Relaxed structures: GeSn4

A uniaxial stress strained GeSn4 along [010]. Positive strain is tensile. Indices refer to the conventional cell of the ordered crystal (C2/m). On the cubic axes of the simpler crystal in which Sn and Ge aren't told apart, [010] is of the type <110>. The atoms and the rest of the lattice relaxed, so that the only stress is the imposed one.

GeSn4 (R-3m), -1.2% uniaxial strain along [010], relaxed in PBEsol:
{"group": "C2/m", "cell": {"a": 7.838, "b": 4.458, "c": 18.662, "beta": 98.33}, "sites": [["Ge", "4i", 0.0741, 0, 0.2246], ["Sn", "4i", 0.0263, 0.5, 0.5762], ["Sn", "4i", 0.1234, 0, 0.3681], ["Sn", "4i", 0.1752, 0.5, 0.0277], ["Sn", "4i", 0.2274, 0.5, 0.1811]]}

GeSn4 (R-3m), +1.2% uniaxial strain along [010], relaxed in PBEsol:
{"group": "C2/m", "cell": {"a": 7.762, "b": 4.566, "c": 18.569, "beta": 97.76}, "sites": [["Ge", "4i", 0.0758, 0, 0.2243], ["Sn", "4i", 0.0242, 0.5, 0.5766], ["Sn", "4i", 0.122, 0, 0.3685], ["Sn", "4i", 0.1768, 0.5, 0.0273], ["Sn", "4i", 0.2265, 0.5, 0.1814]]}

GeSn4 (R-3m), +2.4% uniaxial strain along [010], relaxed in PBEsol:
{"group": "C2/m", "cell": {"a": 7.726, "b": 4.62, "c": 18.519, "beta": 97.48}, "sites": [["Ge", "4i", 0.0767, 0, 0.2242], ["Sn", "4i", 0.0232, 0.5, 0.5768], ["Sn", "4i", 0.1213, 0, 0.3687], ["Sn", "4i", 0.1776, 0.5, 0.0271], ["Sn", "4i", 0.2261, 0.5, 0.1816]]}

GeSn4 (R-3m), +2.4% uniaxial strain along [010], other dimensions held, relaxed in PBEsol:
{"group": "C2/m", "cell": {"a": 7.797, "b": 4.62, "c": 18.613, "beta": 97.99}, "sites": [["Ge", "4i", 0.0762, 0, 0.2243], ["Sn", "4i", 0.0233, 0.5, 0.5768], ["Sn", "4i", 0.1217, 0, 0.3688], ["Sn", "4i", 0.1773, 0.5, 0.027], ["Sn", "4i", 0.226, 0.5, 0.1815]]}
